Relaxed structures: Nb3VRh4

In Nb3VRh4, every Nb atom was replaced by Ti, Mn or Hf. Each began in the structure of Nb3VRh4, and the atoms and the lattice relaxed within its symmetry.

Nb3VRh4 (I4/mmm), relaxed in PBEsol:
{"group": "I4/mmm", "cell": {"a": 5.591, "c": 7.587}, "sites": [["Nb", "2b", 0, 0, 0.5], ["Nb", "4c", 0, 0.5, 0], ["Rh", "8f", 0.25, 0.25, 0.25], ["V", "2a", 0, 0, 0]]}

Nb3VRh4 (I4/mmm), relaxed in r2SCAN:
{"group": "I4/mmm", "cell": {"a": 5.632, "c": 7.618}, "sites": [["Nb", "2b", 0, 0, 0.5], ["Nb", "4c", 0, 0.5, 0], ["Rh", "8f", 0.25, 0.25, 0.25], ["V", "2a", 0, 0, 0]]}

Ti3VRh4 (I4/mmm), spin-polarized, unstable to distortion according to a learned potential, relaxed in PBEsol:
{"group": "I4/mmm", "cell": {"a": 5.739, "c": 6.879}, "sites": [["Rh", "8f", 0.25, 0.25, 0.25], ["Ti", "2b", 0, 0, 0.5], ["Ti", "4c", 0, 0.5, 0], ["V", "2a", 0, 0, 0]]}

Mn3VRh4 (Im-3m), spin-polarized, relaxed in r2SCAN:
{"group": "Im-3m", "cell": {"a": 6.057}, "sites": [["Mn", "6b", 0, 0, 0.5], ["Rh", "8c", 0.25, 0.25, 0.25], ["V", "2a", 0, 0, 0]]}

Hf3VRh4 (I4/mmm), spin-polarized, unstable to distortion according to a learned potential, relaxed in r2SCAN (doubtful):
{"group": "I4/mmm", "cell": {"a": 6.245, "c": 6.766}, "sites": [["Hf", "2b", 0, 0, 0.5], ["Hf", "4c", 0, 0.5, 0], ["Rh", "8f", 0.25, 0.25, 0.25], ["V", "2a", 0, 0, 0]]}

Hf3VRh4 (I4/mmm), held on the lattice of Nb3VRh4, spin-polarized, relaxed in PBEsol:
{"group": "I4/mmm", "cell": {"a": 5.591, "c": 7.586}, "sites": [["Hf", "2b", 0, 0, 0.5], ["Hf", "4c", 0, 0.5, 0], ["Rh", "8f", 0.25, 0.25, 0.25], ["V", "2a", 0, 0, 0]]}

Hf3VRh4 (I4/mmm), held on the lattice of Nb3VRh4, spin-polarized, relaxed in r2SCAN (doubtful):
{"group": "I4/mmm", "cell": {"a": 5.632, "c": 7.618}, "sites": [["Hf", "2b", 0, 0, 0.5], ["Hf", "4c", 0, 0.5, 0], ["Rh", "8f", 0.25, 0.25, 0.25], ["V", "2a", 0, 0, 0]]}
